Relaxed structures: HfVO4

One point defect at a time was put into HfVO4: O vacancy (next to 2 Hf and 1 V); Hf-on-V antisite. The perfect cell has 24 atoms. Its lattice was held, and the atoms relaxed.

A neutral O vacancy (next to 2 Hf and 1 V) in HfVO4 (Cmmm), 24-atom cell, spin-polarized, relaxed in PBE (Quantum ESPRESSO):
23
Lattice="6.5841 0 0 0 -6.6653 0 -3.2921 -3.3327 -6.2388" pbc="T T T"
O 0.079 -8.791 -6.156
O 3.237 -7.951 -6.18
Hf 0.021 -6.669 -6.184
O 3.237 -5.387 -6.18
O 0.079 -4.547 -6.156
O -1.35 -6.669 -4.685
O 1.359 -6.669 -4.678
V 3.28 -6.669 -4.682
O -2.109 -3.336 -4.679
V -0.291 -3.336 -4.682
O 3.241 -7.951 -3.184
Hf 0.012 -6.669 -3.18
O 3.241 -5.387 -3.184
O 0.085 -4.547 -3.207
O 0.085 -2.125 -3.207
Hf 3.341 -3.336 -2.96
O 1.359 -6.669 -1.574
V 3.339 -6.669 -1.577
O 5.252 -6.669 -1.615
O 4.648 -3.336 -1.559
V 0.046 -3.336 -1.55
O 1.958 -3.336 -1.501
Hf 0.061 -6.669 -0.165

A neutral Hf-on-V antisite in HfVO4 (Cmmm), 24-atom cell, spin-polarized, relaxed in PBE (Quantum ESPRESSO):
{"group": "Immm", "cell": {"a": 6.584, "b": 6.665, "c": 12.478}, "sites": [["Hf", "2d", 0, 0.5, 0], ["Hf", "4i", 0, 0, 0.1256], ["Hf", "4i", 0, 0, 0.3732], ["O", "4e", 0.2067, 0, 0], ["O", "4f", 0.1941, 0, 0.5], ["O", "8l", 0, 0.3083, 0.1331], ["O", "8l", 0, 0.3157, 0.374], ["O", "8m", 0.2097, 0, 0.25], ["V", "2b", 0, 0.5, 0.5], ["V", "4j", 0, 0.5, 0.2556]]}
